Relaxed structures: SrAl2TiO6

In SrAl2TiO6, every Al atom was replaced by Sc, Ga or Bi. Each began in the structure of SrAl2TiO6, and the atoms and the lattice relaxed within its symmetry.

SrSc2TiO6 (P4/mmm), unstable to distortion according to a learned potential, relaxed in r2SCAN:
{"group": "P4/mmm", "cell": {"a": 3.933, "c": 8.086}, "sites": [["O", "1a", 0, 0, 0], ["O", "1b", 0, 0, 0.5], ["O", "4i", 0, 0.5, 0.1964], ["Sc", "2g", 0, 0, 0.2409], ["Sr", "1d", 0.5, 0.5, 0.5], ["Ti", "1c", 0.5, 0.5, 0]]}

SrGa2TiO6 (P4/mmm), unstable to distortion according to a learned potential, relaxed in PBEsol:
{"group": "P4/mmm", "cell": {"a": 3.758, "c": 7.608}, "sites": [["Ga", "2g", 0, 0, 0.2459], ["O", "1a", 0, 0, 0], ["O", "1b", 0, 0, 0.5], ["O", "4i", 0, 0.5, 0.2065], ["Sr", "1d", 0.5, 0.5, 0.5], ["Ti", "1c", 0.5, 0.5, 0]]}

SrBi2TiO6 (P4/mmm), spin-polarized, unstable to distortion according to a learned potential, relaxed in PBEsol:
{"group": "P4/mmm", "cell": {"a": 4.287, "c": 8.567}, "sites": [["Bi", "2g", 0, 0, 0.2455], ["O", "1a", 0, 0, 0], ["O", "1b", 0, 0, 0.5], ["O", "4i", 0, 0.5, 0.2385], ["Sr", "1d", 0.5, 0.5, 0.5], ["Ti", "1c", 0.5, 0.5, 0]]}

SrSc2TiO6 (P4/mmm), held on the lattice of SrAl2TiO6, relaxed in r2SCAN:
{"group": "P4/mmm", "cell": {"a": 3.663, "c": 7.306}, "sites": [["O", "1a", 0, 0, 0], ["O", "1b", 0, 0, 0.5], ["O", "4i", 0, 0.5, 0.1944], ["Sc", "2g", 0, 0, 0.2488], ["Sr", "1d", 0.5, 0.5, 0.5], ["Ti", "1c", 0.5, 0.5, 0]]}

SrSc2TiO6 (P4/mmm), held on the lattice of SrAl2TiO6, relaxed in PBEsol:
{"group": "P4/mmm", "cell": {"a": 3.659, "c": 7.305}, "sites": [["O", "1a", 0, 0, 0], ["O", "1b", 0, 0, 0.5], ["O", "4i", 0, 0.5, 0.1929], ["Sc", "2g", 0, 0, 0.2489], ["Sr", "1d", 0.5, 0.5, 0.5], ["Ti", "1c", 0.5, 0.5, 0]]}
